Orthorhombic Rb5H4Cl from first principles

The starting structure is a calculated one from the Alexandria database (agm006096575).

Structure relaxed by r2SCAN in our DFT code. Relaxed separately: the hybrid HSE06 (our DFT code) and PBEsol (our DFT code).

Computing times, on virtual CPUs of a shared AMD EPYC server
Method | k-points | One run
r2SCAN (our DFT code) | 6×6×6 | 53 s on 1 CPU
PBEsol (our DFT code) | 6×6×6 | 36 s on 1 CPU
r2SCAN+D4 (VASP) | 6×6×6 | not given
DD-PBE0 (our DFT code) | 4×4×4 | 50 s on 2 CPUs
HSE06 (our DFT code) | 4×4×4 | 32 s on 2 CPUs
One run is the wall time to compute the 10-atom cell from scratch, at fixed geometry with those k-points, plus any analysis of its bands, orbitals and charges, which differs between methods. One run of DD-PBE0 (our DFT code) leaves out the run for its permittivity. Semilocal runs correct the energies, forces and stresses of HSE06 (our DFT code) for a coarse k-mesh, and a single run's time leaves them out.

The HSE06 k-mesh is coarse, which can put its gap about 0.05 eV off.

The crystal is orthorhombic (Immm). Its primitive cell in JSON:
{"lattice_angstrom": [[-4.3307, 0.0, 0.0], [0.0, 6.2635, 0.0], [2.1654, -3.1318, -10.8849]], "species": ["H", "H", "H", "H", "Cl", "Rb", "Rb", "Rb", "Rb", "Rb"], "fractional": [[0.3968, 0.8968, 0.7937], [0.6032, 0.1032, 0.2063], [0.2043, 0.7043, 0.4087], [0.7957, 0.2957, 0.5913], [0.0, 0.5, 0.0], [0.0, 0.0, 0.0], [0.8011, 0.8011, 0.6022], [0.1989, 0.1989, 0.3978], [0.611, 0.611, 0.222], [0.389, 0.389, 0.778]]}

At 0 K, r2SCAN finds no imaginary vibration at the zone centre.

Property | r2SCAN | HSE06 | PBEsol
Band gap (eV) | 3.59 | 4.17 | 3.01
Formation energy (eV/atom) | −0.642 | −0.550 | −0.538
Volume per atom (Å³) | 29.53 | 29.83 | 28.44
Mean static permittivity | 8.2 | n/a | 9.3
Bulk modulus (GPa) | n/a | 12 | 13
Harmonic-mean electron mass (m_e) | 0.596 | 0.579 | 0.573

In r2SCAN the gap is indirect; the valence edge is mainly H s. The hybrid DD-PBE0 in our DFT code disagrees on the band gap, giving 5.93 eV.